Monoclinic Na2LiCe3S6 from first principles

Na2LiCe3S6 was derived from NaCeSe2 (R-3m) by replacing Se by S, then replacing 33.3% of the Na by Li in an ordered pattern.

Method
The geometry is from PBEsol (our DFT code, 420 eV cutoff) under symmetry constraints. Single-point runs followed with the hybrid HSE03 (VASP). Values from the machine-learned potential PET-OMat-S follow a separate relaxation.

Computing times, on virtual CPUs of a shared AMD EPYC server
Method | k-points | One run
PBEsol (our DFT code) | 5×5×5 | 2.3 min on 2 CPUs
r2SCAN (our DFT code) | 5×5×5 | 96 s on 6 CPUs
HSE03 (VASP) | 3×3×3 | not given
HSE06 (our DFT code) | 5×5×5 | 9.9 min on 16 CPUs
PET-OMat-S | n/a | under 1 s on 1 CPU
One run is the wall time to compute the 12-atom cell from scratch, at fixed geometry with those k-points, plus any analysis of its bands, orbitals and charges, which differs between methods.

The formation energy's elemental references include the S8 molecule. HSE03 is the screened hybrid HSE with about the range that was first printed for it, which is shorter than HSE06's. Bulk Na2LiCe3S6 was computed with parallel spins. At its relaxed geometry under PBEsol, the lower of two antiparallel starts ends within 15 meV per magnetic atom, so the true order is left open.

Structure
Monoclinic, C2/m (No. 12), with a = 7.029 Å, b = 12.171 Å, c = 6.816 Å, β = 110.1°
Li 2a (0, 0, 0)
Na 4g (0, 0.3337, 0)
S 8j (0.250, 0.1638, 0.259), 4i (0.241, 0, 0.740)
Ce 2d (0, 1/2, 1/2), 4h (0, 0.1676, 1/2)

Properties
Property | PBEsol | HSE03 | PET-OMat-S
Band gap (eV) | 0.00 | 2.04 | n/a
Formation energy (eV/atom) | −1.716 | n/a | −1.749
Spin moment per atom (μB) | 0.25 | 0.25 | n/a
Volume per atom (Å³) | 22.81 | n/a | 24.17

It has no band gap in PBEsol. The hybrid HSE06 in our DFT code disagrees on the formation energy, giving −2.219 eV/atom. PBEsol+SOC in the program VASP has no result, as it failed a test of convergence. TASK in the program GPAW has no result, as it didn't converge within the allowed steps.

Stability
At 0 K, PBEsol finds no imaginary vibration at the zone centre. Its PBEsol energy of mixing from NaCeS2 and LiCeS2 in the R-3m structure is +9 meV/atom.